Crystal record: ZrCrFe (Amm2)

The starting structure is Materials Project mp-1215295.

VASP relaxed the atoms and the lattice in PBE, with PBE PAW potentials (Cr_pv, Fe_pv, Zr_sv), a 520 eV cutoff, Gaussian smearing of 0.1 eV and 3×6×6 k-points along the computed cell's own vectors. The spins are collinear and spin–orbit coupling is left out, so no moment has an orbital part. An atom's moment is the part within a sphere round it, so the atoms' moments needn't add up to the cell's. In a test, such moments on V to Ni lay typically 0.2 to 0.4 μB from measured ordered moments. In a test, a search of spin orders like the one below ended with antiparallel spins for three in four known antiferromagnets, and with parallel ones for seven in eight ferromagnets.

Computing times, on virtual CPUs of a shared Intel Xeon server
Method | k-points | Work | Runs | Total CPU time
PBE (VASP) | 3×6×6 | 1 cell of 12 atoms, relaxed | 7 | 46 h
A total includes any relaxation, mostly from another method's geometry, and further runs for band edges, spin states, other properties or references, whose cells and meshes can differ.

The PBE formation energy is against the pure elements, each relaxed by the same method, and has no fitted corrections. In a test on known compounds, such values lay typically 0.05 eV per atom from measured enthalpies, and over 0.18 in one case of ten. It doesn't show whether the crystal is stable against other compounds.

Property | Method and value
Net spin moment of the 12-atom cell | PBE gives 4.14 μB
Formation energy | PBE gives −0.137 eV/atom
Volume | PBE gives 14.60 Å³ per atom

In PBE the state given has antiparallel spins that don't cancel, and no gap or one of under 0.1 eV. Its spins started with sizes of 3 μB on Cr and 3 μB on Fe. The crystal was first relaxed from a start with parallel spins, and two other patterns of signs were then tried at that geometry. The first state is the one given. The nearest other had antiparallel spins that cancel, and lay 3 meV per atom of Cr or Fe above it. So small a difference leaves the true order open. The relaxation kept the symmetry of the atoms and their starting spins. Any distortions of under 0.02 Å were then averaged out.

The crystal is orthorhombic, Amm2 (No. 38), with a = 8.288 Å, b = 4.983 Å, c = 8.485 Å. These and the sites are of the conventional cell, and the computed one has 12 atoms.

Element | Site | Position | Spin moment in PBE (μB)
Cr | 2a | 0, 0, 0.8388 | −0.60
Cr | 4e | 1/2, 0.2478, 0.4140 | 0.13
Cr | 2b | 1/2, 0, 0.1679 | 0.14
Fe | 4c | 0.2469, 0, 0.9971 | 1.06
Fe | 4d | 0, 0.2527, 0.0887 | 1.50
Zr | 4c | 0.1860, 0, 0.3320 | −0.13
Zr | 4c | 0.3100, 0, 0.6649 | −0.09